Relaxed structures: Ti2Nb4CN5

In Ti2Nb4CN5, one N atom in 15 (site 1 of 5) was replaced by B, O or P. All runs used one cell of 36 atoms, in which the atoms and the lattice relaxed.

B substituting for N (site 1 of 5) in Ti2Nb4CN5 (P1), 1 in 15, relaxed in r2SCAN:
36
Lattice="2.9559 -2.1876 5.8901 -1.9593 4.3759 5.8848 -4.9139 -6.5625 -0.0061" pbc="T T T"
N -1.965 -2.172 0.965
N -3.952 -4.371 1.942
Nb -3.97 -6.542 2.021
C -1.043 -4.386 2.955
Nb -0.973 -2.187 2.957
C -1.044 0.011 2.966
Ti -2.941 -4.399 3.868
Ti -2.935 -0.003 3.919
N -2.895 -6.564 3.984
N -2.944 -2.206 3.951
Nb -0.038 -4.378 4.833
Nb -4.957 -2.17 4.825
Nb -0.052 -0.009 4.842
N -4.868 -4.363 4.918
N 0.045 -2.198 4.918
N -1.962 -4.372 5.847
Ti -1.925 -6.563 5.874
Ti -1.943 -2.165 5.858
B -1.961 0 5.858
Ti -1.932 2.164 5.878
N -3.915 -2.203 6.829
N 1.029 -0.005 6.845
Nb -3.836 -4.398 6.909
Nb 1.082 -2.179 6.91
Nb -3.854 0.013 6.885
N -0.951 -2.206 7.824
N -0.951 2.204 7.837
Nb -1.055 -4.393 7.908
Nb -1.027 0 7.878
Nb -2.932 -2.204 8.821
C -3.021 -4.375 8.862
Nb 1.95 0.016 8.867
Ti 0.012 2.215 9.767
N 0.018 0.025 9.877
N -1.937 -2.182 10.79
N -3.916 -4.379 11.741

B substituting for N (site 1 of 5) in Ti2Nb4CN5 (P1), 1 in 15, relaxed in PBEsol:
36
Lattice="2.9295 -2.1758 5.8485 -1.9442 4.3486 5.843 -4.8717 -6.5229 -0.0037" pbc="T T T"
N -1.928 -2.166 0.962
Nb -3.93 -6.509 1.972
N -3.922 -4.349 1.956
C -1.019 -4.354 2.934
Nb -0.972 -2.173 2.942
C -1.028 0.006 2.942
N -2.879 -6.522 3.936
Ti -2.906 -4.362 3.877
N -2.92 -2.188 3.919
Ti -2.926 -0.006 3.887
Nb -0.024 -4.352 4.824
Nb -4.9 -2.164 4.812
Nb -0.022 -0.006 4.82
N -4.842 -4.342 4.877
N 0.032 -2.181 4.877
Ti -1.906 -6.524 5.837
N -1.958 -4.356 5.802
Ti -1.923 -2.181 5.822
B -1.949 0 5.818
Ti -1.92 2.179 5.839
N -3.866 -2.186 6.785
Nb 1.039 -2.17 6.849
Nb -3.859 0.002 6.837
N 1.026 -0.003 6.794
Nb -3.838 -4.36 6.853
Nb -1.027 -4.366 7.815
N -0.956 -2.187 7.771
Nb -0.99 -0.001 7.817
N -0.957 2.183 7.792
C -2.977 -4.351 8.793
Nb -2.916 -2.184 8.765
Nb 1.928 0.005 8.805
Ti 0.017 2.19 9.727
N 0.016 0.014 9.808
N -1.928 -2.172 10.71
N -3.894 -4.344 11.652

O substituting for N (site 1 of 5) in Ti2Nb4CN5 (P1), 1 in 15, relaxed in r2SCAN:
36
Lattice="2.9385 -2.1894 5.895 -1.947 4.3811 5.8898 -4.8823 -6.5682 -0.0076" pbc="T T T"
N -1.894 -2.224 0.922
Nb -3.954 -6.581 1.94
N -3.929 -4.37 2.013
C -1.031 -4.372 2.926
Nb -1.004 -2.204 2.971
C -1.033 -0.013 2.985
Ti -2.993 0.035 3.813
Ti -2.905 -4.374 3.914
N -2.909 -6.577 3.955
N -2.903 -2.174 3.993
Nb 0.007 -4.354 4.801
Nb -4.899 -2.213 4.792
Nb 0.069 0.01 4.772
N -4.873 -4.405 4.925
N 0.007 -2.16 4.951
N -1.959 -8.701 5.814
N -1.937 -4.435 5.831
Ti -1.881 -6.589 5.925
Ti -1.916 -2.347 5.904
O -1.934 -0.021 5.898
Ti -1.925 2.379 5.913
N -3.851 -2.159 6.825
N 0.987 0.004 6.821
Nb -3.821 -4.334 6.927
Nb 1.05 -2.219 6.939
Nb -3.995 -0.011 6.952
N -0.983 -2.157 7.818
N -0.973 2.174 7.813
Nb -0.979 -4.352 7.855
Nb -0.939 0.009 8.008
C -2.97 -4.372 8.848
Nb 1.938 -0.011 8.841
Nb -2.951 -2.16 8.873
Ti -0.037 2.139 9.767
N 0.079 -0.023 9.938
N -1.907 -2.186 10.811

O substituting for N (site 1 of 5) in Ti2Nb4CN5 (P1), 1 in 15, relaxed in PBEsol:
36
Lattice="2.9134 -2.1731 5.8453 -1.9372 4.3501 5.8442 -4.8517 -6.524 -0.0037" pbc="T T T"
N -1.872 -2.2 0.924
Nb -3.919 -6.536 1.931
N -3.909 -4.346 1.986
C -1.024 -4.341 2.921
Nb -0.994 -2.183 2.942
C -1.022 -0.011 2.957
Ti -2.968 0.011 3.781
N -2.888 -6.527 3.917
Ti -2.898 -4.342 3.901
N -2.887 -2.16 3.958
Nb -0.006 -4.331 4.8
Nb -4.864 -2.19 4.799
Nb 0.073 0.005 4.761
N -4.846 -4.37 4.875
N 0.002 -2.153 4.894
N -1.963 -8.647 5.78
N -1.936 -4.4 5.808
Ti -1.91 -2.329 5.839
O -1.933 -0.013 5.847
Ti -1.906 2.348 5.837
Ti -1.886 -6.536 5.853
N -3.822 -2.15 6.784
N 0.982 0.002 6.774
Nb -3.836 -4.323 6.853
Nb 1.008 -2.193 6.865
Nb -3.964 -0.005 6.894
Nb -0.971 -4.332 7.807
N -0.99 -2.151 7.755
N -0.979 2.161 7.763
Nb -0.944 0.008 7.923
C -2.952 -4.344 8.778
Nb -2.927 -2.152 8.799
Nb 1.92 -0.01 8.773
Ti -0.025 2.154 9.704
N 0.048 -0.015 9.835
N -1.901 -2.171 10.724

P substituting for N (site 1 of 5) in Ti2Nb4CN5 (P1), 1 in 15, relaxed in r2SCAN:
36
Lattice="2.9586 -2.2055 5.9474 -1.982 4.403 5.9492 -4.9364 -6.6053 0.0067" pbc="T T T"
N -1.975 -2.201 0.976
Nb -3.998 -6.601 1.966
N -4.026 -4.394 2.099
C -1.067 -4.404 2.963
Nb -1.045 -2.23 3.028
C -1.044 -0.013 2.973
Nb -1.01 2.203 3
Ti -3.048 0.094 3.811
N -2.88 -6.622 3.978
Ti -2.921 -4.426 3.964
N -2.971 -2.221 3.982
Nb 0.107 -0.012 4.742
Nb 0.019 -4.396 4.846
Nb -4.934 -2.216 4.835
N -4.896 -4.403 4.974
N 0.037 -2.21 4.97
N -1.972 -4.501 5.863
P -1.977 -0.005 5.933
Ti -1.926 -6.623 6.027
Ti -1.961 -2.412 6.02
Ti -1.995 2.419 6.021
N -3.948 -2.224 6.914
N 1.013 0.004 6.91
Nb -3.866 -4.398 7.006
Nb 1.07 -2.2 6.982
Nb -4.133 -0.043 7.027
Nb -1.068 -4.407 7.905
N -0.994 -2.21 7.879
N -0.984 2.213 7.946
Nb -0.996 0.007 8.15
C -3.02 -4.398 8.949
Nb -3.003 -2.177 8.962
Ti -0.019 2.153 9.873
N 0.084 0.029 10.063
N -1.989 -2.203 10.893
N -3.941 -4.313 11.829

P substituting for N (site 1 of 5) in Ti2Nb4CN5 (P1), 1 in 15, relaxed in PBEsol:
36
Lattice="2.933 -2.1896 5.8928 -1.9697 4.3716 5.8971 -4.8995 -6.5588 0.0092" pbc="T T T"
N -1.938 -2.181 0.976
Nb -3.963 -6.553 1.966
N -4.019 -4.369 2.055
C -1.043 -4.372 2.967
Nb -1.007 -2.201 2.978
C -1.035 -0.009 2.954
Nb -1.015 2.183 2.981
Ti -3.024 0.009 3.756
N -2.853 -6.563 3.934
Ti -2.919 -4.382 3.935
N -2.941 -2.203 3.954
Nb 0.122 -0.012 4.748
Nb -4.914 -2.186 4.841
N -4.868 -4.372 4.929
Nb -0.008 -4.371 4.858
N 0.033 -2.195 4.912
N -1.98 -4.463 5.846
N -1.97 -8.656 5.853
Ti -1.928 -6.57 5.928
Ti -1.919 -2.388 5.917
P -1.986 0 5.868
Ti -1.93 2.394 5.904
Nb -3.876 -4.377 6.934
N -3.909 -2.198 6.856
Nb 1.018 -2.186 6.904
N 0.997 -0.002 6.85
Nb -4.092 -0.012 6.999
N -1.003 -2.196 7.79
Nb -1.041 -4.384 7.864
N -0.982 2.194 7.875
Nb -0.975 0.002 8.051
C -3.001 -4.371 8.87
Nb -2.966 -2.172 8.857
Ti -0.008 2.177 9.809
N 0.038 0.017 9.958
N -1.977 -2.186 10.808
